RbK3Se2Br12 (P-4m2)

RbK3Se2Br12 was modelled from K2SeBr6 (Fm-3m) by replacing 25% of the K by Rb in an ordered pattern.

The geometry is from PBE (VASP, 450 eV cutoff) under symmetry constraints. Values from the machine-learned potential PET-OMat-S follow a separate relaxation.

Computing times, on virtual CPUs of a shared server
Method | k-points | One run
PBE (VASP) | 3×3×2 | 4.4 min on 1 CPU
PET-OMat-S | n/a | under 1 s on 1 CPU
One run is the wall time to compute the 18-atom cell from scratch, at fixed geometry with those k-points, plus any analysis of its bands, orbitals and charges, which differs between methods.

A machine-learned potential finds that this structure, once disturbed, distorts and gains at least 9 meV per atom. The formation energy's elemental references include the Br2 molecule.

Property | Method and value
Band gap (eV) | PBE gives 1.69
Formation energy (eV/atom) | PBE gives −0.995, PET-OMat-S gives −1.044
Volume per atom (Å³) | PBE gives 34.34, PET-OMat-S gives 34.61
Harmonic-mean electron mass (m_e) | PBE gives 0.402

In PBE the gap is indirect; the valence edge is mainly Br p; the conduction edge is mainly Se p and Br p.

At 0 K, PET-OMat-S finds it unstable, with imaginary vibration at the zone centre (down to 27i cm⁻¹).

data_RbK3Se2Br12
_symmetry_space_group_name_H-M 'P-4m2'
_symmetry_Int_Tables_number 115
_cell_length_a 7.596
_cell_length_b 7.596
_cell_length_c 10.713
_cell_angle_alpha 90
_cell_angle_beta 90
_cell_angle_gamma 90
loop_
_atom_site_label
_atom_site_fract_x
_atom_site_fract_y
_atom_site_fract_z
Rb1 0 0 0
K1 0.5 0.5 0.5
K2 0 0 0.5
K3 0.5 0.5 0
Se1 0 0.5 0.2521
Br1 0.243 0.2586 0.2527
Br2 0 0.5 0.0087
Br3 0 0.5 0.4943

Se has 6 Br at 2.59 to 2.61 Å.